Relaxed structures: ZrPdSi2

A uniaxial stress strained ZrPdSi2 along [001]. Positive strain is tensile. Indices refer to the conventional cell of the ordered crystal (Pmn21). The atoms and the rest of the lattice relaxed, so that the only stress is the imposed one.

ZrPdSi2 (Pmn21), -1% uniaxial strain along [001], relaxed in PBEsol (VASP):
{"group": "Pmn2_1", "cell": {"a": 4.009, "b": 5.861, "c": 5.22}, "sites": [["Pd", "2a", 0, 0.4014, 0.6373], ["Si", "2a", 0, 0.3432, 0.1393], ["Si", "2a", 0, 0.7683, 0.359], ["Zr", "2a", 0, 0.9115, 0.8644]]}

ZrPdSi2 (Pmn21), +1% uniaxial strain along [001], relaxed in PBEsol (VASP):
{"group": "Pmn2_1", "cell": {"a": 3.991, "b": 5.823, "c": 5.325}, "sites": [["Pd", "2a", 0, 0.4008, 0.6388], ["Si", "2a", 0, 0.3442, 0.1389], ["Si", "2a", 0, 0.7682, 0.3586], ["Zr", "2a", 0, 0.9095, 0.8638]]}

ZrPdSi2 (Pmn21), +2% uniaxial strain along [001], relaxed in PBEsol (VASP):
{"group": "Pmn2_1", "cell": {"a": 3.983, "b": 5.805, "c": 5.378}, "sites": [["Pd", "2a", 0, 0.4004, 0.6396], ["Si", "2a", 0, 0.3445, 0.1385], ["Si", "2a", 0, 0.768, 0.3585], ["Zr", "2a", 0, 0.9087, 0.8634]]}

ZrPdSi2 (Pmn21), +2% uniaxial strain along [001], other dimensions held, relaxed in PBEsol (VASP):
{"group": "Pmn2_1", "cell": {"a": 4.0, "b": 5.842, "c": 5.378}, "sites": [["Pd", "2a", 0, 0.4009, 0.6401], ["Si", "2a", 0, 0.3446, 0.1389], ["Si", "2a", 0, 0.768, 0.3579], ["Zr", "2a", 0, 0.9091, 0.863]]}
